Relaxed structures: Li2HOCl

Sheets with different numbers of (001) layers were taken from layered Li2HOCl, stacked as in the bulk. Indices refer to the conventional cell of the ordered crystal (P4mm). Each sheet stands free in vacuum, and its atoms and in-plane lattice relaxed.

Li2HOCl (P4mm), relaxed in LDA (VASP):
{"group": "P4mm", "cell": {"a": 3.82, "c": 3.591}, "sites": [["Cl", "1b", 0.5, 0.5, 0.5925], ["H", "1a", 0, 0, 0.3812], ["Li", "2c", 0, 0.5, 0.0191], ["O", "1a", 0, 0, 0.1076]]}

A sheet of Li2HOCl (P4mm), 1 layer, relaxed in r2SCAN+D3(BJ) (our DFT code):
5
Lattice="3.7845 0 0 0 3.7845 0 0 0 15.9" pbc="T T F"
H 0 0 6.344
O 0 0 7.304
Li 1.892 0 8.075
Li 0 1.892 8.075
Cl 1.892 1.892 9.339

A sheet of Li2HOCl (P4mm), 1 layer, relaxed in rVV10 (our DFT code):
5
Lattice="3.8161 0 0 0 3.8161 0 0 0 15.9" pbc="T T F"
H 0 0 6.334
O 0 0 7.305
Li 1.908 0 8.077
Li 0 1.908 8.077
Cl 1.908 1.908 9.343

A sheet of Li2HOCl (P4mm), 1 layer, relaxed in LDA (VASP):
5
Lattice="3.6952 0 0 0 3.6952 0 0 0 15.9" pbc="T T F"
H 0 0 6.337
O 0 0 7.311
Li 1.848 0 8.073
Li 0 1.848 8.073
Cl 1.848 1.848 9.343

A sheet of Li2HOCl (P4mm), 2 layers, relaxed in r2SCAN+D3(BJ) (our DFT code):
10
Lattice="3.7892 0 0 0 3.7892 0 0 0 19.7964" pbc="T T F"
H 0 0 6.029
O 0 0 6.99
Li 1.895 0 7.755
Li 0 1.895 7.755
Cl 1.895 1.895 9.014
H 0 0 10.57
O 0 0 11.529
Li 1.895 0 12.285
Li 0 1.895 12.285
Cl 1.895 1.895 13.543

A sheet of Li2HOCl (P4mm), 2 layers, relaxed in rVV10 (our DFT code):
10
Lattice="3.8198 0 0 0 3.8198 0 0 0 19.7964" pbc="T T F"
H 0 0 5.964
O 0 0 6.935
Li 1.91 0 7.702
Li 0 1.91 7.702
Cl 1.91 1.91 8.97
H 0 0 10.61
O 0 0 11.58
Li 1.91 0 12.343
Li 0 1.91 12.343
Cl 1.91 1.91 13.605

A sheet of Li2HOCl (P4mm), 2 layers, relaxed in LDA (VASP):
10
Lattice="3.6924 0 0 0 3.6924 0 0 0 19.7964" pbc="T T F"
H 0 0 6.056
O 0 0 7.031
Li 1.846 0 7.785
Li 0 1.846 7.785
Cl 1.846 1.846 9.07
H 0 0 10.521
O 0 0 11.495
Li 1.846 0 12.245
Li 0 1.846 12.245
Cl 1.846 1.846 13.522

A sheet of Li2HOCl (P4mm), 3 layers, relaxed in r2SCAN+D3(BJ) (our DFT code):
15
Lattice="3.7584 0 0 0 3.7584 0 0 0 23.6928" pbc="T T F"
H 0 0 5.73
O 0 0 6.692
Li 1.879 0 7.409
Li 0 1.879 7.409
Cl 1.879 1.879 8.738
H 0 0 10.275
O 0 0 11.234
Li 1.879 0 11.933
Li 0 1.879 11.933
Cl 1.879 1.879 13.256
H 0 0 14.793
O 0 0 15.753
Li 1.879 0 16.461
Li 0 1.879 16.461
Cl 1.879 1.879 17.779

A sheet of Li2HOCl (P4mm), 3 layers, relaxed in rVV10 (our DFT code):
15
Lattice="3.7862 0 0 0 3.7862 0 0 0 23.6928" pbc="T T F"
H 0 0 5.627
O 0 0 6.599
Li 1.893 0 7.314
Li 0 1.893 7.314
Cl 1.893 1.893 8.662
H 0 0 10.257
O 0 0 11.228
Li 1.893 0 11.927
Li 0 1.893 11.927
Cl 1.893 1.893 13.27
H 0 0 14.877
O 0 0 15.848
Li 1.893 0 16.559
Li 0 1.893 16.559
Cl 1.893 1.893 17.887

A sheet of Li2HOCl (P4mm), 3 layers, relaxed in LDA (VASP):
15
Lattice="3.6662 0 0 0 3.6662 0 0 0 23.6928" pbc="T T F"
H 0 0 5.785
O 0 0 6.762
Li 1.833 0 7.462
Li 0 1.833 7.462
Cl 1.833 1.833 8.82
H 0 0 10.261
O 0 0 11.237
Li 1.833 0 11.925
Li 0 1.833 11.925
Cl 1.833 1.833 13.28
H 0 0 14.721
O 0 0 15.697
Li 1.833 0 16.393
Li 0 1.833 16.393
Cl 1.833 1.833 17.734

A sheet of Li2HOCl (P4mm), 5 layers, relaxed in r2SCAN+D3(BJ) (our DFT code):
25
Lattice="3.7525 0 0 0 3.7525 0 0 0 31.4856" pbc="T T F"
H 0 0 5.372
O 0 0 6.336
Li 1.876 0 6.993
Li 0 1.876 6.993
Cl 1.876 1.876 8.384
H 0 0 9.806
O 0 0 10.767
Li 1.876 0 11.397
Li 0 1.876 11.397
Cl 1.876 1.876 12.78
H 0 0 14.198
O 0 0 15.16
Li 1.876 0 15.789
Li 0 1.876 15.789
Cl 1.876 1.876 17.172
H 0 0 18.586
O 0 0 19.547
Li 1.876 0 20.177
Li 0 1.876 20.177
Cl 1.876 1.876 21.558
H 0 0 22.994
O 0 0 23.955
Li 1.876 0 24.604
Li 0 1.876 24.604
Cl 1.876 1.876 25.969

A sheet of Li2HOCl (P4mm), 5 layers, relaxed in rVV10 (our DFT code):
25
Lattice="3.7905 0 0 0 3.7905 0 0 0 31.4856" pbc="T T F"
H 0 0 5.301
O 0 0 6.277
Li 1.895 0 6.932
Li 0 1.895 6.932
Cl 1.895 1.895 8.335
H 0 0 9.775
O 0 0 10.748
Li 1.895 0 11.377
Li 0 1.895 11.377
Cl 1.895 1.895 12.772
H 0 0 14.192
O 0 0 15.164
Li 1.895 0 15.792
Li 0 1.895 15.792
Cl 1.895 1.895 17.187
H 0 0 18.606
O 0 0 19.579
Li 1.895 0 20.207
Li 0 1.895 20.207
Cl 1.895 1.895 21.603
H 0 0 23.027
O 0 0 24
Li 1.895 0 24.651
Li 0 1.895 24.651
Cl 1.895 1.895 26.017

A sheet of Li2HOCl (P4mm), 5 layers, relaxed in LDA (VASP):
25
Lattice="3.6775 0 0 0 3.6775 0 0 0 31.4856" pbc="T T F"
H 0 0 5.584
O 0 0 6.564
Li 1.839 0 7.205
Li 0 1.839 7.205
Cl 1.839 1.839 8.611
H 0 0 9.914
O 0 0 10.892
Li 1.839 0 11.51
Li 0 1.839 11.51
Cl 1.839 1.839 12.911
H 0 0 14.196
O 0 0 15.174
Li 1.839 0 15.79
Li 0 1.839 15.79
Cl 1.839 1.839 17.19
H 0 0 18.473
O 0 0 19.451
Li 1.839 0 20.067
Li 0 1.839 20.067
Cl 1.839 1.839 21.468
H 0 0 22.749
O 0 0 23.727
Li 1.839 0 24.362
Li 0 1.839 24.362
Cl 1.839 1.839 25.734
